Relaxed structures: Ba2AgCu

Biaxial strain was applied to Ba2AgCu in the (11-20) plane. Positive strain is tensile. The atoms and the rest of the lattice relaxed, so that the only stress is the imposed one.

Ba2AgCu (R3m), relaxed in BEEF-vdW (VASP):
{"group": "R3m", "cell": {"a": 4.75, "c": 24.715}, "sites": [["Ag", "3a", 0, 0, 0.2478], ["Ba", "3a", 0, 0, 0.0003], ["Ba", "3a", 0, 0, 0.8291], ["Cu", "3a", 0, 0, 0.5818]]}

Ba2AgCu (R3m), relaxed in r2SCAN+rVV10+SOC (our DFT code):
{"group": "R3m", "cell": {"a": 4.6, "c": 24.784}, "sites": [["Ag", "3a", 0, 0, 0.7521], ["Ba", "3a", 0, 0, 0.0004], ["Ba", "3a", 0, 0, 0.1701], ["Cu", "3a", 0, 0, 0.4184]]}

Ba2AgCu (R3m), relaxed in HISS (our DFT code):
{"group": "R3m", "cell": {"a": 4.762, "c": 24.829}, "sites": [["Ag", "3a", 0, 0, 0.2479], ["Ba", "3a", 0, 0, 0.8311], ["Ba", "3a", 0, 0, 0.9984], ["Cu", "3a", 0, 0, 0.5816]]}

Ba2AgCu (R3m), relaxed in LDA (SIESTA):
{"group": "R3m", "cell": {"a": 4.432, "c": 23.698}, "sites": [["Ag", "3a", 0, 0, 0.248], ["Ba", "3a", 0, 0, 0.0018], ["Ba", "3a", 0, 0, 0.8278], ["Cu", "3a", 0, 0, 0.5813]]}

Ba2AgCu (R3m), -1% biaxial strain in the (11-20) plane, relaxed in r2SCAN (our DFT code):
{"group": "Cm", "cell": {"a": 7.952, "b": 4.668, "c": 8.705, "beta": 107.73}, "sites": [["Ag", "2a", 0.2523, 0.5, 0.2563], ["Ba", "2a", 0.0005, 0, 0.0021], ["Ba", "2a", 0.1709, 0, 0.5096], ["Cu", "2a", 0.4173, 0, 0.255]]}

Ba2AgCu (R3m), -1% biaxial strain in the (11-20) plane, relaxed in BEEF-vdW (VASP):
{"group": "Cm", "cell": {"a": 8.144, "b": 4.78, "c": 8.596, "beta": 108.41}, "sites": [["Ag", "2a", 0.2525, 0.5, 0.2567], ["Ba", "2a", 0.1726, 0, 0.5144], ["Ba", "2a", 0.4989, 0.5, 0.9973], ["Cu", "2a", 0.417, 0, 0.2545]]}

Ba2AgCu (R3m), -1% biaxial strain in the (11-20) plane, relaxed in HISS (our DFT code):
{"group": "Cm", "cell": {"a": 8.165, "b": 4.791, "c": 8.632, "beta": 108.38}, "sites": [["Ag", "2a", 0.2523, 0.5, 0.2563], ["Ba", "2a", 0.0008, 0, 0.0029], ["Ba", "2a", 0.1705, 0, 0.5087], ["Cu", "2a", 0.4174, 0, 0.2551]]}

Ba2AgCu (R3m), -1% biaxial strain in the (11-20) plane, relaxed in LDA (SIESTA):
{"group": "Cm", "cell": {"a": 7.6, "b": 4.466, "c": 8.221, "beta": 107.95}, "sites": [["Ag", "2a", 0.2525, 0.5, 0.2563], ["Ba", "2a", 0.1746, 0, 0.5184], ["Ba", "2a", 0.4969, 0.5, 0.9927], ["Cu", "2a", 0.417, 0, 0.2556]]}

Ba2AgCu (R3m), -2% biaxial strain in the (11-20) plane, relaxed in r2SCAN (our DFT code):
{"group": "Cm", "cell": {"a": 7.871, "b": 4.7, "c": 8.617, "beta": 107.73}, "sites": [["Ag", "2a", 0.2526, 0.5, 0.2565], ["Ba", "2a", 0.1725, 0, 0.5113], ["Ba", "2a", 0.4998, 0.5, 0.0004], ["Cu", "2a", 0.4161, 0, 0.2548]]}

Ba2AgCu (R3m), -2% biaxial strain in the (11-20) plane, relaxed in PBEsol (our DFT code):
{"group": "Cm", "cell": {"a": 7.743, "b": 4.624, "c": 8.352, "beta": 108.0}, "sites": [["Ag", "2a", 0.2529, 0.5, 0.2565], ["Ba", "2a", 0.1736, 0, 0.5141], ["Ba", "2a", 0.4989, 0.5, 0.9976], ["Cu", "2a", 0.4157, 0, 0.2548]]}

Ba2AgCu (R3m), -2% biaxial strain in the (11-20) plane, relaxed in BEEF-vdW (VASP):
{"group": "Cm", "cell": {"a": 8.062, "b": 4.811, "c": 8.509, "beta": 108.41}, "sites": [["Ag", "2a", 0.2528, 0.5, 0.2569], ["Ba", "2a", 0.1743, 0, 0.5162], ["Ba", "2a", 0.4982, 0.5, 0.9956], ["Cu", "2a", 0.4158, 0, 0.2543]]}

Ba2AgCu (R3m), -2% biaxial strain in the (11-20) plane, relaxed in r2SCAN+rVV10+SOC (our DFT code):
{"group": "Cm", "cell": {"a": 7.808, "b": 4.663, "c": 8.504, "beta": 107.82}, "sites": [["Ag", "2a", 0.2527, 0.5, 0.2565], ["Ba", "2a", 0.1735, 0, 0.5139], ["Ba", "2a", 0.4989, 0.5, 0.9978], ["Cu", "2a", 0.4159, 0, 0.2548]]}

Ba2AgCu (R3m), -2% biaxial strain in the (11-20) plane, relaxed in HISS (our DFT code):
{"group": "Cm", "cell": {"a": 8.083, "b": 4.82, "c": 8.545, "beta": 108.38}, "sites": [["Ag", "2a", 0.2525, 0.5, 0.2564], ["Ba", "2a", 0.1721, 0, 0.5106], ["Ba", "2a", 0.5, 0.5, 0.001], ["Cu", "2a", 0.4165, 0, 0.255]]}

Ba2AgCu (R3m), -2% biaxial strain in the (11-20) plane, relaxed in HSE06 (our DFT code):
{"group": "Cm", "cell": {"a": 8.053, "b": 4.801, "c": 8.533, "beta": 108.34}, "sites": [["Ag", "2a", 0.2525, 0.5, 0.2564], ["Ba", "2a", 0.1721, 0, 0.5105], ["Ba", "2a", 0.5, 0.5, 0.0011], ["Cu", "2a", 0.4164, 0, 0.255]]}

Ba2AgCu (R3m), -2% biaxial strain in the (11-20) plane, relaxed in LDA (SIESTA):
{"group": "Cm", "cell": {"a": 7.524, "b": 4.5, "c": 8.138, "beta": 107.95}, "sites": [["Ag", "2a", 0.2531, 0.5, 0.2567], ["Ba", "2a", 0.1771, 0, 0.5204], ["Ba", "2a", 0.4955, 0.5, 0.9908], ["Cu", "2a", 0.4153, 0, 0.2551]]}

Ba2AgCu (R3m), -3% biaxial strain in the (11-20) plane, relaxed in r2SCAN (our DFT code):
{"group": "Cm", "cell": {"a": 7.791, "b": 4.734, "c": 8.529, "beta": 107.73}, "sites": [["Ag", "2a", 0.2529, 0.5, 0.2566], ["Ba", "2a", 0.1742, 0, 0.5131], ["Ba", "2a", 0.4991, 0.5, 0.9986], ["Cu", "2a", 0.4148, 0, 0.2546]]}

Ba2AgCu (R3m), -3% biaxial strain in the (11-20) plane, relaxed in PBEsol (our DFT code):
{"group": "Cm", "cell": {"a": 7.664, "b": 4.657, "c": 8.267, "beta": 108.0}, "sites": [["Ag", "2a", 0.2533, 0.5, 0.2567], ["Ba", "2a", 0.1753, 0, 0.516], ["Ba", "2a", 0.4981, 0.5, 0.9958], ["Cu", "2a", 0.4143, 0, 0.2545]]}

Ba2AgCu (R3m), -3% biaxial strain in the (11-20) plane, relaxed in BEEF-vdW (VASP):
{"group": "Cm", "cell": {"a": 7.98, "b": 4.842, "c": 8.422, "beta": 108.41}, "sites": [["Ag", "2a", 0.2531, 0.5, 0.2571], ["Ba", "2a", 0.176, 0, 0.518], ["Ba", "2a", 0.4973, 0.5, 0.9939], ["Cu", "2a", 0.4146, 0, 0.2541]]}

Ba2AgCu (R3m), -3% biaxial strain in the (11-20) plane, relaxed in r2SCAN+rVV10+SOC (our DFT code):
{"group": "Cm", "cell": {"a": 7.728, "b": 4.696, "c": 8.417, "beta": 107.82}, "sites": [["Ag", "2a", 0.2531, 0.5, 0.2566], ["Ba", "2a", 0.1752, 0, 0.5157], ["Ba", "2a", 0.4981, 0.5, 0.996], ["Cu", "2a", 0.4146, 0, 0.2546]]}

Ba2AgCu (R3m), -3% biaxial strain in the (11-20) plane, relaxed in HISS (our DFT code):
{"group": "Cm", "cell": {"a": 8.0, "b": 4.848, "c": 8.457, "beta": 108.38}, "sites": [["Ag", "2a", 0.2528, 0.5, 0.2565], ["Ba", "2a", 0.1736, 0, 0.5126], ["Ba", "2a", 0.4991, 0.5, 0.9991], ["Cu", "2a", 0.4155, 0, 0.2549]]}

Ba2AgCu (R3m), -3% biaxial strain in the (11-20) plane, relaxed in HSE06 (our DFT code):
{"group": "Cm", "cell": {"a": 7.971, "b": 4.83, "c": 8.446, "beta": 108.34}, "sites": [["Ag", "2a", 0.2528, 0.5, 0.2565], ["Ba", "2a", 0.1737, 0, 0.5125], ["Ba", "2a", 0.4991, 0.5, 0.9992], ["Cu", "2a", 0.4154, 0, 0.2548]]}

Ba2AgCu (R3m), -3% biaxial strain in the (11-20) plane, relaxed in LDA (SIESTA):
{"group": "Cm", "cell": {"a": 7.447, "b": 4.534, "c": 8.055, "beta": 107.95}, "sites": [["Ag", "2a", 0.2537, 0.5, 0.2572], ["Ba", "2a", 0.1797, 0, 0.5226], ["Ba", "2a", 0.4942, 0.5, 0.9889], ["Cu", "2a", 0.4135, 0, 0.2543]]}

Ba2AgCu (R3m), -3% biaxial strain in the (11-20) plane, other dimensions held, relaxed in r2SCAN (our DFT code):
{"group": "Cm", "cell": {"a": 7.791, "b": 4.637, "c": 8.529, "beta": 107.73}, "sites": [["Ag", "2a", 0.2527, 0.5, 0.2565], ["Ba", "2a", 0.1737, 0, 0.515], ["Ba", "2a", 0.4986, 0.5, 0.9967], ["Cu", "2a", 0.416, 0, 0.2548]]}

Ba2AgCu (R3m), -3% biaxial strain in the (11-20) plane, other dimensions held, relaxed in PBEsol (our DFT code):
{"group": "Cm", "cell": {"a": 7.664, "b": 4.562, "c": 8.267, "beta": 108.0}, "sites": [["Ag", "2a", 0.2529, 0.5, 0.2566], ["Ba", "2a", 0.1747, 0, 0.5179], ["Ba", "2a", 0.4976, 0.5, 0.9938], ["Cu", "2a", 0.4158, 0, 0.2547]]}

Ba2AgCu (R3m), -3% biaxial strain in the (11-20) plane, other dimensions held, relaxed in BEEF-vdW (VASP):
{"group": "Cm", "cell": {"a": 7.98, "b": 4.75, "c": 8.422, "beta": 108.41}, "sites": [["Ag", "2a", 0.2528, 0.5, 0.2569], ["Ba", "2a", 0.1754, 0, 0.5197], ["Ba", "2a", 0.497, 0.5, 0.9921], ["Cu", "2a", 0.4158, 0, 0.2543]]}

Ba2AgCu (R3m), -3% biaxial strain in the (11-20) plane, other dimensions held, relaxed in r2SCAN+rVV10+SOC (our DFT code):
{"group": "Cm", "cell": {"a": 7.728, "b": 4.6, "c": 8.417, "beta": 107.82}, "sites": [["Ag", "2a", 0.2528, 0.5, 0.2566], ["Ba", "2a", 0.1746, 0, 0.5177], ["Ba", "2a", 0.4976, 0.5, 0.994], ["Cu", "2a", 0.4159, 0, 0.2547]]}

Ba2AgCu (R3m), -3% biaxial strain in the (11-20) plane, other dimensions held, relaxed in HISS (our DFT code):
{"group": "Cm", "cell": {"a": 8.0, "b": 4.762, "c": 8.457, "beta": 108.38}, "sites": [["Ag", "2a", 0.2526, 0.5, 0.2564], ["Ba", "2a", 0.1731, 0, 0.5137], ["Ba", "2a", 0.4989, 0.5, 0.9979], ["Cu", "2a", 0.4164, 0, 0.255]]}

Ba2AgCu (R3m), -3% biaxial strain in the (11-20) plane, other dimensions held, relaxed in HSE06 (our DFT code):
{"group": "Cm", "cell": {"a": 7.971, "b": 4.744, "c": 8.446, "beta": 108.34}, "sites": [["Ag", "2a", 0.2527, 0.5, 0.2564], ["Ba", "2a", 0.1731, 0, 0.5136], ["Ba", "2a", 0.4989, 0.5, 0.998], ["Cu", "2a", 0.4163, 0, 0.2549]]}

Ba2AgCu (R3m), -3% biaxial strain in the (11-20) plane, other dimensions held, relaxed in LDA (SIESTA):
{"group": "Cm", "cell": {"a": 7.447, "b": 4.432, "c": 8.055, "beta": 107.95}, "sites": [["Ag", "2a", 0.2531, 0.5, 0.2568], ["Ba", "2a", 0.1781, 0, 0.525], ["Ba", "2a", 0.4943, 0.5, 0.9865], ["Cu", "2a", 0.4155, 0, 0.2547]]}
